Relaxed structures: CaZnOS

In CaZnOS, every Zn atom was replaced by Mg, Cu or Cd. Each began in the structure of CaZnOS, and the atoms and the lattice relaxed within its symmetry.

CaZnOS (P63mc), relaxed in PBEsol (VASP):
{"group": "P6_3mc", "cell": {"a": 3.731, "c": 11.274}, "sites": [["Ca", "2b", "1/3", "2/3", 0.9997], ["O", "2a", 0, 0, 0.0604], ["S", "2b", "1/3", "2/3", 0.311], ["Zn", "2a", 0, 0, 0.2293]]}

CaZnOS (P63mc), relaxed in TM (VASP):
{"group": "P6_3mc", "cell": {"a": 3.75, "c": 11.289}, "sites": [["Ca", "2b", "1/3", "2/3", 0.9987], ["O", "2a", 0, 0, 0.0603], ["S", "2b", "1/3", "2/3", 0.3121], ["Zn", "2a", 0, 0, 0.2292]]}

CaZnOS (P63mc), relaxed in PBEsol+D3(BJ) (SIESTA):
{"group": "P6_3mc", "cell": {"a": 3.709, "c": 11.086}, "sites": [["Ca", "2b", "1/3", "2/3", 0.9988], ["O", "2a", 0, 0, 0.0583], ["S", "2b", "1/3", "2/3", 0.3142], ["Zn", "2a", 0, 0, 0.229]]}

CaMgOS (P63mc), relaxed in r2SCAN (GPAW):
{"group": "P6_3mc", "cell": {"a": 3.789, "c": 11.695}, "sites": [["Ca", "2b", "1/3", "2/3", 0.9952], ["Mg", "2a", 0, 0, 0.2252], ["O", "2a", 0, 0, 0.0626], ["S", "2b", "1/3", "2/3", 0.3173]]}

CaMgOS (P63mc), relaxed in TM (VASP):
{"group": "P6_3mc", "cell": {"a": 3.778, "c": 11.639}, "sites": [["Ca", "2b", "1/3", "2/3", 0.9944], ["Mg", "2a", 0, 0, 0.2256], ["O", "2a", 0, 0, 0.0621], ["S", "2b", "1/3", "2/3", 0.3182]]}

CaCuOS (P63mc), relaxed in r2SCAN (GPAW):
{"group": "P6_3mc", "cell": {"a": 3.725, "c": 11.01}, "sites": [["Ca", "2b", "1/3", "2/3", 0.0028], ["Cu", "2a", 0, 0, 0.2352], ["O", "2a", 0, 0, 0.06], ["S", "2b", "1/3", "2/3", 0.3023]]}

CaCuOS (P63mc), relaxed in TM (VASP):
{"group": "P6_3mc", "cell": {"a": 3.743, "c": 10.713}, "sites": [["Ca", "2b", "1/3", "2/3", 0.0016], ["Cu", "2a", 0, 0, 0.2386], ["O", "2a", 0, 0, 0.0583], ["S", "2b", "1/3", "2/3", 0.3019]]}

CaCdOS (P63mc), relaxed in PBEsol+D3(BJ) (SIESTA):
{"group": "P6_3mc", "cell": {"a": 3.782, "c": 12.0}, "sites": [["Ca", "2b", "1/3", "2/3", 0.9939], ["Cd", "2a", 0, 0, 0.2263], ["O", "2a", 0, 0, 0.0503], ["S", "2b", "1/3", "2/3", 0.3298]]}

CaCdOS (P63mc), held on the lattice of CaZnOS, relaxed in PBEsol (VASP):
{"group": "P6_3mc", "cell": {"a": 3.731, "c": 11.274}, "sites": [["Ca", "2b", "1/3", "2/3", 0.9938], ["Cd", "2a", 0, 0, 0.229], ["O", "2a", 0, 0, 0.0457], ["S", "2b", "1/3", "2/3", 0.3318]]}

CaCdOS (P63mc), held on the lattice of CaZnOS, relaxed in r2SCAN (GPAW):
{"group": "P6_3mc", "cell": {"a": 3.752, "c": 11.345}, "sites": [["Ca", "2b", "1/3", "2/3", 0.9934], ["Cd", "2a", 0, 0, 0.2287], ["O", "2a", 0, 0, 0.0473], ["S", "2b", "1/3", "2/3", 0.3309]]}

CaCdOS (P63mc), held on the lattice of CaZnOS, relaxed in TM (VASP):
{"group": "P6_3mc", "cell": {"a": 3.753, "c": 11.266}, "sites": [["Ca", "2b", "1/3", "2/3", 0.9937], ["Cd", "2a", 0, 0, 0.2292], ["O", "2a", 0, 0, 0.0449], ["S", "2b", "1/3", "2/3", 0.3325]]}
